Relaxed structures: Al

Films of Al with (110) faces were cut to different thicknesses. Each has the bulk's composition, and bare surfaces. The in-plane lattice was held at the bulk's, and all atoms relaxed.

The (110) surface of Al (Fm-3m), 5.6 Å film, relaxed in PBEsol (VASP):
4
Lattice="2.8383 0 0 0 4.0139 0 0 0 17.2307" pbc="T T F"
Al 1.419 2.007 6.564
Al 0 0 7.859
Al 1.419 2.007 9.372
Al 0 0 10.667
